Crystal record: HfTiVN3 (I4mm)

The starting structure is that of HfN (Fm-3m), with 1/3 of the Hf replaced by Ti and 1/3 of the Hf replaced by V in one ordered arrangement.

How was it computed?
PBEsol: plane-wave DFT (VASP), gave the structure
MACE-MPA-0: machine-learned potential, relaxed for itself

Computing times, on virtual CPUs of a shared server
Method | k-points | One run
PBEsol (VASP) | 12×12×12 | 5.8 min on 1 CPU
LAK (VASP) | 12×12×12 | 5.8 min on 4 CPUs
MACE-MPA-0 | n/a | under 1 s on 1 CPU
One run is the wall time to compute the 6-atom cell from scratch, at fixed geometry with those k-points, plus any analysis of its bands, orbitals and charges, which differs between methods.

A machine-learned potential finds that this structure, once disturbed, distorts and gains at least 6 meV per atom. The density of states is a broadened average over interpolated bands, and can be 20% or more from the value at the Fermi level itself.

Where are the atoms?
The crystal is tetragonal, I4mm (No. 107), with a = 3.032 Å, c = 12.919 Å. Its sites are N 2a (0, 0, 0.1663), 2a (0, 0, 0.8345), 2a (0, 0, 0.4989); Ti 2a (0, 0, 0.9887); V 2a (0, 0, 0.3419); Hf 2a (0, 0, 0.6696).

What does the calculation predict?
Property | Method and value
Formation energy (eV/atom) | PBEsol gives −1.676, MACE-MPA-0 gives −1.553
Volume per atom (Å³) | PBEsol gives 9.90, MACE-MPA-0 gives 10.24
Bulk modulus (GPa) | MACE-MPA-0 gives 254
Density of states at E_F (states/eV per atom) | PBEsol gives 0.51

It has no band gap in PBEsol, and the states at the Fermi level are mainly V d and Ti d.

What is known of its stability?
At 0 K, MACE-MPA-0 finds no imaginary vibration in a supercell of 24 atoms.